Hexagonal V2Cr3CP3 from first principles

The starting structure is that of V5BGe3 (P63/mcm), with the V on one of its sites replaced by Cr, B replaced by C, and Ge replaced by P.

Method
VASP relaxed the atoms and the lattice in PBE, with PBE PAW potentials (C, P, V_pv, Cr_pv), a 520 eV cutoff, Gaussian smearing of 0.1 eV and 5×5×5 k-points along the computed cell's own vectors. The spins are collinear and spin–orbit coupling is left out, so no moment has an orbital part. An atom's moment is the part within a sphere round it, so the atoms' moments needn't add up to the cell's. In a test, a search of spin orders like the one below ended with antiparallel spins for three in four known antiferromagnets, and with parallel ones for seven in eight ferromagnets.

Computing times, on virtual CPUs of a shared server
Method | k-points | Work | Runs | Total CPU time
PBE (VASP) | 5×5×5 | 1 cell of 18 atoms, relaxed | 4 | 1.8 h
A total includes any relaxation, mostly from another method's geometry, and further runs for band edges, spin states, other properties or references, whose cells and meshes can differ.

The PBE formation energy is against the pure elements, each relaxed by the same method, and has no fitted corrections. In a test on known compounds, such values lay typically 0.05 eV per atom from measured enthalpies, and over 0.18 in one case of ten. It doesn't show whether the crystal is stable against other compounds.

Results
Property | Method and value
Net spin moment of the 18-atom cell | PBE gives 0.00 μB
Formation energy | PBE gives −0.435 eV/atom
Volume | PBE gives 11.13 Å³ per atom

In PBE the state given has no atom with a moment of 0.1 μB or more, and no gap or one of under 0.1 eV. Its spins started with sizes of 2.5 μB on V and 3 μB on Cr. The crystal was first relaxed from a start with parallel spins, and two other patterns of signs were then tried at that geometry. The first state is the one given. The nearest other had antiparallel spins that cancel, and lay within 1 meV per atom of Cr or V of it, above or below. So small a difference leaves the true order open. The relaxation kept the symmetry of the atoms and their starting spins. Any distortions of under 0.02 Å were then averaged out.

Structure
The crystal is hexagonal, P63/mcm (No. 193), with a = 6.775 Å, c = 5.039 Å. These and the sites are of the conventional cell, and the computed one has 18 atoms.

Element | Site | Position | Spin moment in PBE (μB)
C | 2b | 0, 0, 0 | 0.00
P | 6g | 0, 0.4015, 1/4 | 0.00
V | 4d | 1/3, 2/3, 0 | 0.00
Cr | 6g | 0, 0.2289, 3/4 | 0.00